Ba2PdGe (Amm2)

The starting structure is a calculated one from the Open Quantum Materials Database.

How was it computed?
Structure relaxed by r2SCAN in our DFT code. Relaxed separately: PBEsol (our DFT code).

Computing times, on virtual CPUs of a shared AMD EPYC server
Method | k-points | One run
r2SCAN (our DFT code) | 8×9×9 | 1.9 min on 1 CPU
PBEsol (our DFT code) | 8×9×9 | 72 s on 1 CPU
SCAN+rVV10 (VASP) | 8×9×9 | not given
r2SCAN+SOC (our DFT code) | 8×9×9 | 1.8 min on 2 CPUs
One run is the wall time to compute the 4-atom cell from scratch, at fixed geometry with those k-points, plus any analysis of its bands, orbitals and charges, which differs between methods.

The plasma energy is the unscreened one, from the bands' slopes on the Fermi surface, which was sampled on a fine grid of its own, and not on the k-mesh. It is not the plasmon's energy, which is shifted by transitions between bands. Among metals that have been measured, Drude fits to optical data mostly come within 10% of such values for simple and noble metals. They are up to about 40% lower for transition metals and their compounds, and lower still for strongly correlated ones. The mean over directions is a root mean square. The product ρλ of resistivity and mean free path follows from the Fermi surface alone, which was sampled on a fine grid of its own, and not on the k-mesh. It assumes one mean free path λ for all electrons, and gives neither ρ nor λ by itself. The smaller it is, the less resistivity a thin film's or wire's surfaces add. As a guide to real films it is rough: among metals that have been measured, fits to resistivity against thickness match it for some, and are larger for most, at times tenfold. The mean over directions is a harmonic one.

Where are the atoms?
The crystal is orthorhombic (Amm2). Its primitive cell in extended XYZ format, in Å:
4
Lattice="4.6886 0 0 0 2.525 5.4857 0 -2.525 5.4857" pbc="T T T"
Ge 2.344 0 4.35
Pd 0 0 3.378
Ba 0 0 10.969
Ba 2.344 0 7.752

What is known of its stability?
At 0 K, PBEsol finds an imaginary vibration in a supercell of 48 atoms, which may only come from too few k-points.

What does the calculation predict?
Property | Method and value
Formation energy (eV/atom) | r2SCAN gives −0.656, PBEsol gives −0.592
Volume per atom (Å³) | r2SCAN gives 32.47, PBEsol gives 30.94
Drude plasma energy (mean over directions), in eV | r2SCAN gives 2.03, PBEsol gives 2.20
Resistivity times mean free path, ρλ (mean over directions), in 10⁻¹⁶ Ω m² | r2SCAN gives 49.7, PBEsol gives 37.4

It has no band gap in r2SCAN, and the states at the Fermi level are mainly Ge p and Ba d.